Relaxed structures: PdTe5

In PdTe5, one Pd atom in 4 was replaced by Mn, In or Pb. All runs used one cell of 24 atoms, in which the atoms and the lattice relaxed.

PdTe5 (P2/m), relaxed in PBEsol:
{"group": "P2/m", "cell": {"a": 5.111, "b": 4.11, "c": 7.963, "beta": 90.74}, "sites": [["Pd", "1a", 0, 0, 0], ["Te", "1f", 0, 0.5, 0.5], ["Te", "2m", 0.2824, 0, 0.2855], ["Te", "2n", 0.2961, 0.5, 0.8748]]}

PdTe5 (P2/m), relaxed in HSE06:
{"group": "P2/m", "cell": {"a": 5.143, "b": 4.127, "c": 8.218, "beta": 90.39}, "sites": [["Pd", "1a", 0, 0, 0], ["Te", "1f", 0, 0.5, 0.5], ["Te", "2m", 0.2566, 0, 0.7167], ["Te", "2n", 0.301, 0.5, 0.1154]]}

PdTe5 (P2/m), relaxed in HSEsol:
{"group": "P2/m", "cell": {"a": 5.067, "b": 4.092, "c": 8.078, "beta": 90.32}, "sites": [["Pd", "1a", 0, 0, 0], ["Te", "1f", 0, 0.5, 0.5], ["Te", "2m", 0.2671, 0, 0.2853], ["Te", "2n", 0.2991, 0.5, 0.8815]]}

Mn substituting for Pd in PdTe5 (P2/m), 1 in 4, spin-polarized, relaxed in r2SCAN:
{"group": "C2/m", "cell": {"a": 10.526, "b": 16.561, "c": 9.767, "beta": 121.99}, "sites": [["Mn", "2a", 0, 0, 0], ["Pd", "2b", 0, 0.5, 0], ["Pd", "4g", 0, 0.2503, 0], ["Te", "4i", 0.0127, 0.5, 0.2844], ["Te", "4i", 0.0144, 0, 0.2872], ["Te", "8j", 0.019, 0.2483, 0.2892], ["Te", "8j", 0.2049, 0.3746, 0.1132], ["Te", "8j", 0.2099, 0.1273, 0.1157], ["Te", "8j", 0.2451, 0.3743, 0.4959]]}

Mn substituting for Pd in PdTe5 (P2/m), 1 in 4, spin-polarized, relaxed in PBEsol:
{"group": "C2/m", "cell": {"a": 10.284, "b": 16.266, "c": 9.429, "beta": 121.86}, "sites": [["Mn", "2a", 0, 0, 0], ["Pd", "2b", 0, 0.5, 0], ["Pd", "4g", 0, 0.2489, 0], ["Te", "4i", 0.0024, 0.5, 0.2852], ["Te", "4i", 0.005, 0, 0.2782], ["Te", "8j", 0.0053, 0.2483, 0.2884], ["Te", "8j", 0.2028, 0.1208, 0.1171], ["Te", "8j", 0.2092, 0.3739, 0.1264], ["Te", "8j", 0.2457, 0.3741, 0.4963]]}

Mn substituting for Pd in PdTe5 (P2/m), 1 in 4, spin-polarized, relaxed in HSE06:
{"group": "C2/m", "cell": {"a": 10.452, "b": 16.507, "c": 9.729, "beta": 122.28}, "sites": [["Mn", "2a", 0, 0, 0], ["Pd", "2b", 0, 0.5, 0], ["Pd", "4g", 0, 0.2498, 0], ["Te", "4i", 0.012, 0.5, 0.282], ["Te", "4i", 0.0151, 0, 0.2934], ["Te", "8j", 0.0199, 0.2464, 0.2879], ["Te", "8j", 0.2042, 0.3744, 0.112], ["Te", "8j", 0.2152, 0.1298, 0.119], ["Te", "8j", 0.2473, 0.3745, 0.4979]]}

Mn substituting for Pd in PdTe5 (P2/m), 1 in 4, spin-polarized, relaxed in HSEsol:
{"group": "C2/m", "cell": {"a": 10.285, "b": 16.344, "c": 9.511, "beta": 121.83}, "sites": [["Mn", "2a", 0, 0, 0], ["Pd", "2b", 0, 0.5, 0], ["Pd", "4g", 0, 0.2498, 0], ["Te", "4i", 0.0071, 0.5, 0.2836], ["Te", "4i", 0.0099, 0, 0.2948], ["Te", "8j", 0.0155, 0.2466, 0.29], ["Te", "8j", 0.2056, 0.3746, 0.116], ["Te", "8j", 0.2152, 0.1294, 0.1222], ["Te", "8j", 0.2471, 0.3746, 0.4979]]}

In substituting for Pd in PdTe5 (P2/m), 1 in 4, relaxed in r2SCAN:
{"group": "C2/m", "cell": {"a": 10.574, "b": 16.767, "c": 9.749, "beta": 122.2}, "sites": [["In", "2a", 0, 0, 0], ["Pd", "2b", 0, 0.5, 0], ["Pd", "4g", 0, 0.2502, 0], ["Te", "4i", 0.0097, 0.5, 0.2818], ["Te", "4i", 0.0156, 0, 0.3138], ["Te", "8j", 0.0191, 0.2449, 0.2907], ["Te", "8j", 0.2042, 0.3749, 0.1128], ["Te", "8j", 0.2212, 0.1348, 0.1247], ["Te", "8j", 0.2452, 0.3747, 0.4939]]}

In substituting for Pd in PdTe5 (P2/m), 1 in 4, relaxed in PBEsol:
{"group": "C2/m", "cell": {"a": 10.352, "b": 16.666, "c": 9.419, "beta": 122.5}, "sites": [["In", "2a", 0, 0, 0], ["Pd", "2b", 0, 0.5, 0], ["Pd", "4g", 0, 0.2499, 0], ["Te", "4i", 0.003, 0.5, 0.7192], ["Te", "4i", 0.0034, 0, 0.317], ["Te", "8j", 0.0086, 0.2447, 0.2914], ["Te", "8j", 0.2082, 0.3751, 0.1243], ["Te", "8j", 0.2246, 0.135, 0.1341], ["Te", "8j", 0.2442, 0.375, 0.4945]]}

In substituting for Pd in PdTe5 (P2/m), 1 in 4, relaxed in HSE06:
{"group": "C2/m", "cell": {"a": 10.487, "b": 16.645, "c": 9.757, "beta": 122.36}, "sites": [["In", "2a", 0, 0, 0], ["Pd", "2b", 0, 0.5, 0], ["Pd", "4g", 0, 0.2497, 0], ["Te", "4i", 0.0109, 0.5, 0.2796], ["Te", "4i", 0.0172, 0, 0.3123], ["Te", "8j", 0.021, 0.2438, 0.2887], ["Te", "8j", 0.2031, 0.3746, 0.1108], ["Te", "8j", 0.222, 0.1347, 0.1246], ["Te", "8j", 0.2459, 0.3747, 0.494]]}

Pb substituting for Pd in PdTe5 (P2/m), 1 in 4, relaxed in r2SCAN:
{"group": "C2/m", "cell": {"a": 10.605, "b": 16.971, "c": 9.75, "beta": 122.63}, "sites": [["Pb", "2a", 0, 0, 0], ["Pd", "2b", 0, 0.5, 0], ["Pd", "4g", 0, 0.2501, 0], ["Te", "4i", 0.0085, 0.5, 0.2808], ["Te", "4i", 0.0178, 0, 0.3321], ["Te", "8j", 0.0177, 0.2434, 0.2898], ["Te", "8j", 0.2039, 0.3751, 0.1117], ["Te", "8j", 0.2294, 0.1393, 0.1309], ["Te", "8j", 0.2441, 0.375, 0.4927]]}

Pb substituting for Pd in PdTe5 (P2/m), 1 in 4, relaxed in PBEsol:
{"group": "C2/m", "cell": {"a": 10.406, "b": 16.83, "c": 9.468, "beta": 123.06}, "sites": [["Pb", "2a", 0, 0, 0], ["Pd", "2b", 0, 0.5, 0], ["Pd", "4g", 0, 0.25, 0], ["Te", "4i", 0.0042, 0.5, 0.7218], ["Te", "4i", 0.0051, 0, 0.329], ["Te", "8j", 0.0097, 0.2434, 0.29], ["Te", "8j", 0.2081, 0.3752, 0.1234], ["Te", "8j", 0.2316, 0.1389, 0.1385], ["Te", "8j", 0.242, 0.3753, 0.4924]]}

Pb substituting for Pd in PdTe5 (P2/m), 1 in 4, relaxed in HSE06:
{"group": "C2/m", "cell": {"a": 10.483, "b": 16.865, "c": 9.729, "beta": 122.48}, "sites": [["Pb", "2a", 0, 0, 0], ["Pd", "2b", 0, 0.5, 0], ["Pd", "4g", 0, 0.2497, 0], ["Te", "4i", 0.1874, 0.5, 0.6677], ["Te", "4i", 0.2306, 0, 0.7215], ["Te", "8j", 0.0935, 0.3748, 0.8907], ["Te", "8j", 0.0989, 0.1394, 0.8681], ["Te", "8j", 0.2308, 0.2577, 0.7123], ["Te", "8j", 0.2472, 0.3752, 0.4929]]}
